Crystal record: BaMgAg (Pnma)

The starting structure is a calculated one from the Open Quantum Materials Database.

How was it computed?
r2SCAN: meta-GGA DFT (our DFT code), gave the structure
HSE06: hybrid DFT (our DFT code), at the r2SCAN geometry
PBEsol: plane-wave DFT (our DFT code), relaxed for itself
MACE-MPA-0: machine-learned potential, relaxed for itself

Computing times, on virtual CPUs of a shared Intel Xeon server
Method | k-points | One run
r2SCAN (our DFT code) | 4×7×4 | 2.2 min on 2 CPUs
r2SCAN (VASP) | 4×7×4 | not given
PBEsol (our DFT code) | 4×7×4 | 2.5 min on 1 CPU
TM (VASP) | 4×7×4 | not given
r2SCAN+SOC (our DFT code) | 4×7×4 | 1.9 min on 8 CPUs
HSE06 (our DFT code) | 4×7×4 | 2.9 min on 8 CPUs
HSE12s (our DFT code) | 4×7×4 | 93 s on 8 CPUs
MACE-MPA-0 | n/a | under 1 s on 1 CPU
One run is the wall time to compute the 12-atom cell from scratch, at fixed geometry with those k-points, plus any analysis of its bands, orbitals and charges, which differs between methods.

HSE06 tends to make a metal's bands too wide and its moments too large, so a GGA is often nearer to measurement. The density of states is a broadened average over interpolated bands, and can be 20% or more from the value at the Fermi level itself.

Where are the atoms?
The crystal is orthorhombic (Pnma). Its primitive cell in extended XYZ format, in Å:
12
Lattice="8.0877 0 0 0 4.8989 0 0 0 9.3252" pbc="T T T"
Mg 5.105 1.225 0.528
Mg 2.982 3.674 8.797
Mg 7.026 3.674 5.19
Mg 1.061 1.225 4.135
Ag 6.328 1.225 3.576
Ag 1.76 3.674 5.749
Ag 5.803 3.674 8.239
Ag 2.284 1.225 1.086
Ba 4.344 1.225 6.338
Ba 3.744 3.674 2.987
Ba 7.787 3.674 1.676
Ba 0.3 1.225 7.649

What is known of its stability?
At 0 K, PBEsol finds no imaginary vibration at the zone centre.

What does the calculation predict?
Property | Method and value
Formation energy (eV/atom) | r2SCAN gives −0.200, PBEsol gives −0.212, MACE-MPA-0 gives −0.221
Volume per atom (Å³) | r2SCAN gives 30.79, PBEsol gives 29.17, MACE-MPA-0 gives 30.98
Bulk modulus (GPa) | PBEsol gives 29, MACE-MPA-0 gives 19
Density of states within 0.4 eV of E_F (states/eV per atom) | r2SCAN gives 0.66, HSE06 gives 0.59, PBEsol gives 0.68
Shear modulus (GPa) | PBEsol gives 10, MACE-MPA-0 gives 10
Debye temperature from elasticity (K) | PBEsol gives 152, MACE-MPA-0 gives 149
Highest phonon at Γ (cm⁻¹) | PBEsol gives 183, MACE-MPA-0 gives 166

It has no band gap in r2SCAN. It has none in HSE06 or HSE12s either.